Relaxed structures: LiNbS2

A uniaxial stress strained LiNbS2 along [11-20]. Positive strain is tensile. The atoms and the rest of the lattice relaxed, so that the only stress is the imposed one.

LiNbS2 (P63/mmc), -1.2% uniaxial strain along [11-20], relaxed in PBEsol (GPAW):
{"group": "Cmcm", "cell": {"a": 3.29, "b": 5.782, "c": 12.89}, "sites": [["Li", "4a", 0, 0, 0], ["Nb", "4c", 0, 0, 0.25], ["S", "8f", 0, 0.3323, 0.1284]]}

LiNbS2 (P63/mmc), -2.4% uniaxial strain along [11-20], relaxed in PBEsol (GPAW):
{"group": "Cmcm", "cell": {"a": 3.25, "b": 5.797, "c": 12.927}, "sites": [["Li", "4a", 0, 0, 0], ["Nb", "4c", 0, 0, 0.75], ["S", "8f", 0, 0.3313, 0.1284]]}

LiNbS2 (P63/mmc), -3.6% uniaxial strain along [11-20], relaxed in PBEsol (GPAW):
{"group": "Cmcm", "cell": {"a": 3.21, "b": 5.811, "c": 12.966}, "sites": [["Li", "4a", 0, 0, 0], ["Nb", "4c", 0, 0, 0.75], ["S", "8f", 0, 0.3303, 0.1283]]}

LiNbS2 (P63/mmc), -3.6% uniaxial strain along [11-20], other dimensions held, relaxed in PBEsol (GPAW):
{"group": "Cmcm", "cell": {"a": 3.21, "b": 5.767, "c": 12.853}, "sites": [["Li", "4a", 0, 0, 0], ["Nb", "4c", 0, 0.0003, 0.75], ["S", "8f", 0, 0.3304, 0.1273]]}
